Computed properties of CsInNb2O7 (P4/mmm)

CsInNb2O7 was derived from CsLaNb2O7 (P4/mmm) by replacing La by In.

Method
Structure relaxed by PBEsol in the program VASP. Relaxed separately: the machine-learned potential MACE-MPA-0.

Computing times, on virtual CPUs of a shared server
Method | k-points | One run
PBEsol (VASP) | 8×8×3 | 3.6 min on 1 CPU
MACE-MPA-0 | n/a | under 1 s on 1 CPU
One run is the wall time to compute the 11-atom cell from scratch, at fixed geometry with those k-points, plus any analysis of its bands, orbitals and charges, which differs between methods.

A machine-learned potential finds that this structure, once disturbed, distorts and gains at least 189 meV per atom.

Properties
Property | PBEsol | MACE-MPA-0
Band gap (eV) | 0.02 | n/a
Formation energy (eV/atom) | −2.209 | −2.240
Volume per atom (Å³) | 15.08 | 16.37

The PBEsol gap is so narrow that the bands may be crossed or inverted.

Stability
At 0 K, MACE-MPA-0 finds it unstable, with imaginary vibration at the zone centre (down to 178i cm⁻¹).

Structure
data_CsInNb2O7
_symmetry_space_group_name_H-M 'P4/mmm'
_symmetry_Int_Tables_number 123
_cell_length_a 3.842
_cell_length_b 3.842
_cell_length_c 11.239
_cell_angle_alpha 90
_cell_angle_beta 90
_cell_angle_gamma 90
loop_
_atom_site_label
_atom_site_fract_x
_atom_site_fract_y
_atom_site_fract_z
O1 0.5 0.5 0.355
O2 0 0.5 0.1561
O3 0.5 0.5 0
Nb1 0.5 0.5 0.1962
Cs1 0 0 0.5
In1 0 0 0